Relaxed structures: Al3PAs2

Films of Al3PAs2 with (10-10) faces were cut to different thicknesses. Each has the bulk's composition, and bare surfaces. The in-plane lattice was held at the bulk's, and all atoms relaxed.

Al3PAs2 (P63mc), relaxed in HSE06 (our DFT code):
{"group": "P6_3mc", "cell": {"a": 3.961, "c": 19.522}, "sites": [["Al", "2b", "1/3", "2/3", 0.0002], ["Al", "2b", "1/3", "2/3", 0.3303], ["Al", "2b", "1/3", "2/3", 0.6702], ["As", "2b", "1/3", "2/3", 0.1264], ["As", "2b", "1/3", "2/3", 0.4567], ["P", "2b", "1/3", "2/3", 0.7921]]}

Al3PAs2 (P63mc), relaxed in r2SCAN+D3(BJ) (our DFT code):
{"group": "P6_3mc", "cell": {"a": 3.941, "c": 19.445}, "sites": [["Al", "2b", "1/3", "2/3", 0.0003], ["Al", "2b", "1/3", "2/3", 0.3305], ["Al", "2b", "1/3", "2/3", 0.6701], ["As", "2b", "1/3", "2/3", 0.1263], ["As", "2b", "1/3", "2/3", 0.4567], ["P", "2b", "1/3", "2/3", 0.7921]]}

The (10-10) surface of Al3PAs2 (P63mc), 3.4 Å film, relaxed in HSE06 (our DFT code):
12
Lattice="3.9608 0 0 0 19.5217 0 0 0 14.1417" pbc="T T F"
As 1.98 17.268 6.046
As 1.98 10.659 6.112
P 1.98 4.2 6.64
Al 0 16.125 6.753
Al 0 9.604 6.949
Al 1.98 12.89 6.966
Al 0 3.129 7.176
Al 1.98 19.365 7.193
Al 1.98 6.364 7.389
P 0 13.961 7.501
As 0 0.898 8.029
As 0 7.508 8.096

The (10-10) surface of Al3PAs2 (P63mc), 3.4 Å film, relaxed in PBEsol (GPAW):
12
Lattice="3.9612 0 0 0 19.5292 0 0 0 14.1417" pbc="T T F"
As 1.981 17.279 6.004
As 1.981 10.657 6.078
P 1.981 4.203 6.619
Al 0 16.135 6.748
Al 0 9.608 6.956
Al 1.981 12.893 6.954
Al 0 3.128 7.188
Al 1.981 19.373 7.185
Al 1.981 6.37 7.393
P 0 13.967 7.523
As 0 0.892 8.064
As 0 7.514 8.138

The (10-10) surface of Al3PAs2 (P63mc), 3.4 Å film, relaxed in r2SCAN (our DFT code):
12
Lattice="3.9583 0 0 0 19.5294 0 0 0 14.1417" pbc="T T F"
As 1.979 10.663 6.133
As 1.979 17.273 6.066
P 1.979 4.201 6.654
Al 0 16.133 6.758
Al 0 9.61 6.954
Al 1.979 12.895 6.963
Al 0 3.13 7.179
Al 1.979 19.375 7.188
Al 1.979 6.368 7.384
P 0 13.966 7.488
As 0 0.898 8.009
As 0 7.508 8.076

The (10-10) surface of Al3PAs2 (P63mc), 3.4 Å film, relaxed in r2SCAN+D3(BJ) (our DFT code):
12
Lattice="3.9408 0 0 0 19.445 0 0 0 14.1417" pbc="T T F"
As 1.97 17.203 6.045
As 1.97 10.616 6.108
P 1.97 4.184 6.629
Al 0 16.063 6.754
Al 0 9.566 6.947
Al 1.97 12.836 6.966
Al 0 3.114 7.175
Al 1.97 19.289 7.194
Al 1.97 6.341 7.388
P 0 13.907 7.512
As 0 0.894 8.034
As 0 7.48 8.096

The (10-10) surface of Al3PAs2 (P63mc), 6.9 Å film, relaxed in HSE06 (our DFT code):
24
Lattice="3.9608 0 0 0 19.5217 0 0 0 17.567" pbc="T T F"
As 1.98 10.635 6.211
P 1.98 4.049 6.346
As 1.98 16.976 6.256
Al 1.98 6.207 7.01
Al 1.98 19.194 7.049
Al 1.98 12.81 7.124
Al 0 3.453 7.499
Al 0 9.98 7.492
As 0 0.925 7.642
As 0 7.447 7.601
Al 0 16.365 7.566
P 0 13.931 7.736
P 0 4.17 9.831
As 0 10.686 9.925
Al 0 6.604 10.001
As 0 17.208 9.965
Al 0 0.219 10.075
Al 0 13.214 10.068
Al 1.98 3.049 10.443
Al 1.98 9.433 10.518
Al 1.98 15.968 10.557
P 1.98 13.81 11.221
As 1.98 7.215 11.311
As 1.98 0.874 11.356

The (10-10) surface of Al3PAs2 (P63mc), 6.9 Å film, relaxed in PBEsol (GPAW):
24
Lattice="3.9612 0 0 0 19.5292 0 0 0 17.567" pbc="T T F"
As 1.981 10.631 6.194
As 1.981 16.965 6.246
P 1.981 4.038 6.334
Al 1.981 6.195 7.038
Al 1.981 12.8 7.149
Al 1.981 19.18 7.082
Al 0 3.469 7.513
Al 0 10.005 7.506
As 0 0.937 7.634
As 0 7.467 7.591
Al 0 16.385 7.585
P 0 13.948 7.732
P 0 4.183 9.835
As 0 10.701 9.933
Al 0 6.62 9.982
As 0 17.231 9.976
Al 0 0.24 10.061
Al 0 13.233 10.054
Al 1.981 3.036 10.418
Al 1.981 9.416 10.485
Al 1.981 15.96 10.529
P 1.981 13.802 11.233
As 1.981 7.2 11.321
As 1.981 0.866 11.373

The (10-10) surface of Al3PAs2 (P63mc), 6.9 Å film, relaxed in r2SCAN (our DFT code):
24
Lattice="3.9583 0 0 0 19.5294 0 0 0 17.567" pbc="T T F"
As 1.979 10.639 6.226
As 1.979 16.987 6.27
P 1.979 4.052 6.357
Al 1.979 6.217 6.994
Al 1.979 19.213 7.032
Al 1.979 12.821 7.108
Al 0 3.446 7.503
Al 0 9.973 7.494
As 0 0.923 7.637
As 0 7.446 7.595
Al 0 16.367 7.568
P 0 13.935 7.728
P 0 4.171 9.839
As 0 10.687 9.93
Al 0 6.603 9.999
As 0 17.211 9.972
Al 0 0.208 10.073
Al 0 13.211 10.064
Al 1.979 3.056 10.459
Al 1.979 9.448 10.535
Al 1.979 15.982 10.573
P 1.979 13.817 11.21
As 1.979 0.874 11.341
As 1.979 7.223 11.297

The (10-10) surface of Al3PAs2 (P63mc), 6.9 Å film, relaxed in r2SCAN+D3(BJ) (our DFT code):
24
Lattice="3.9408 0 0 0 19.445 0 0 0 17.567" pbc="T T F"
As 1.97 10.591 6.216
P 1.97 4.032 6.343
As 1.97 16.909 6.261
Al 1.97 6.189 6.995
Al 1.97 19.126 7.034
Al 1.97 12.764 7.111
Al 0 3.433 7.497
Al 0 9.934 7.492
As 0 0.92 7.645
As 0 7.417 7.603
Al 0 16.299 7.567
P 0 13.877 7.74
P 0 4.154 9.827
As 0 10.643 9.922
Al 0 6.577 10
As 0 17.14 9.964
Al 0 0.212 10.075
Al 0 13.156 10.07
Al 1.97 3.042 10.456
Al 1.97 9.404 10.533
Al 1.97 15.912 10.572
P 1.97 13.754 11.224
As 1.97 7.186 11.306
As 1.97 0.869 11.351

The (10-10) surface of Al3PAs2 (P63mc), 10.3 Å film, relaxed in HSE06 (our DFT code):
36
Lattice="3.9608 0 0 0 19.5217 0 0 0 20.9922" pbc="T T F"
As 1.98 10.597 6.189
As 1.98 16.934 6.219
P 1.98 4 6.406
Al 1.98 6.166 7.007
Al 1.98 19.145 7.015
Al 1.98 12.759 7.111
Al 0 9.964 7.491
Al 0 16.332 7.539
As 0 0.889 7.61
Al 0 3.423 7.576
As 0 7.428 7.579
P 0 13.902 7.728
P 0 4.133 9.879
Al 0 6.526 9.922
As 0 10.672 9.877
As 0 17.114 9.903
Al 0 0.062 9.965
Al 0 13.148 10.017
Al 1.98 3.387 10.975
Al 1.98 9.823 11.027
As 1.98 0.911 11.115
As 1.98 7.353 11.089
P 1.98 13.894 11.114
Al 1.98 16.287 11.07
P 1.98 4.141 13.264
As 1.98 10.65 13.383
Al 1.98 13.184 13.416
As 1.98 17.189 13.413
Al 1.98 0.204 13.502
Al 1.98 6.572 13.453
Al 0 2.998 13.881
Al 0 9.384 13.978
Al 0 15.927 13.985
P 0 13.761 14.586
As 0 0.837 14.803
As 0 7.174 14.774

The (10-10) surface of Al3PAs2 (P63mc), 10.3 Å film, relaxed in PBEsol (GPAW):
36
Lattice="3.9612 0 0 0 19.5292 0 0 0 20.9922" pbc="T T F"
As 1.981 10.59 6.169
As 1.981 16.923 6.202
P 1.981 3.985 6.392
Al 1.981 6.151 7.038
Al 1.981 19.128 7.047
Al 1.981 12.744 7.141
Al 0 9.981 7.494
Al 0 16.343 7.543
As 0 0.896 7.603
Al 0 3.431 7.583
As 0 7.443 7.572
P 0 13.913 7.727
P 0 4.144 9.879
Al 0 6.539 9.911
As 0 10.687 9.878
As 0 17.128 9.903
Al 0 0.071 9.958
Al 0 13.165 10.014
Al 1.981 3.4 10.978
Al 1.981 9.836 11.035
As 1.981 0.922 11.114
As 1.981 7.363 11.089
P 1.981 13.908 11.114
Al 1.981 16.304 11.081
P 1.981 4.148 13.265
Al 1.981 6.578 13.449
As 1.981 10.661 13.39
Al 1.981 13.196 13.409
As 1.981 17.208 13.42
Al 1.981 0.217 13.498
Al 0 2.979 13.851
Al 0 9.363 13.945
Al 0 15.916 13.954
P 0 13.75 14.6
As 0 0.826 14.823
As 0 7.158 14.791

The (10-10) surface of Al3PAs2 (P63mc), 10.3 Å film, relaxed in r2SCAN (our DFT code):
36
Lattice="3.9583 0 0 0 19.5294 0 0 0 20.9922" pbc="T T F"
As 1.979 10.601 6.206
As 1.979 16.947 6.234
P 1.979 4.006 6.416
Al 1.979 6.176 6.996
Al 1.979 19.164 7
Al 1.979 12.772 7.096
Al 0 9.96 7.497
Al 0 16.338 7.544
As 0 0.889 7.606
Al 0 3.418 7.579
As 0 7.429 7.577
P 0 13.909 7.72
P 0 4.132 9.884
Al 0 6.526 9.921
As 0 10.672 9.884
As 0 17.12 9.908
Al 0 0.058 9.963
Al 0 13.146 10.012
Al 1.979 3.381 10.981
Al 1.979 9.823 11.03
As 1.979 0.907 11.109
As 1.979 7.356 11.084
P 1.979 13.897 11.108
Al 1.979 16.291 11.071
P 1.979 4.144 13.272
Al 1.979 6.573 13.448
As 1.979 10.654 13.386
Al 1.979 13.183 13.413
As 1.979 17.194 13.416
Al 1.979 0.196 13.495
Al 0 3.007 13.896
Al 0 9.399 13.992
Al 0 15.941 13.996
P 0 13.771 14.576
As 0 0.837 14.786
As 0 7.182 14.758

The (10-10) surface of Al3PAs2 (P63mc), 10.3 Å film, relaxed in r2SCAN+D3(BJ) (our DFT code):
36
Lattice="3.9408 0 0 0 19.445 0 0 0 20.9922" pbc="T T F"
As 1.97 10.553 6.205
As 1.97 16.868 6.233
P 1.97 3.985 6.412
Al 1.97 6.148 7.005
Al 1.97 19.077 7.009
Al 1.97 12.714 7.106
Al 0 9.92 7.502
Al 0 16.268 7.549
As 0 0.887 7.619
Al 0 3.405 7.581
As 0 7.4 7.59
P 0 13.85 7.734
P 0 4.115 9.88
Al 0 6.499 9.924
As 0 10.627 9.881
As 0 17.047 9.906
Al 0 0.059 9.967
Al 0 13.091 10.017
Al 1.97 3.368 10.975
Al 1.97 9.782 11.025
As 1.97 0.905 11.111
As 1.97 7.325 11.086
P 1.97 13.837 11.113
Al 1.97 16.222 11.068
P 1.97 4.127 13.258
Al 1.97 6.546 13.443
As 1.97 10.609 13.374
Al 1.97 13.127 13.411
As 1.97 17.123 13.402
Al 1.97 0.198 13.491
Al 0 2.992 13.886
Al 0 9.355 13.983
Al 0 15.871 13.988
P 0 13.707 14.58
As 0 0.831 14.787
As 0 7.146 14.759
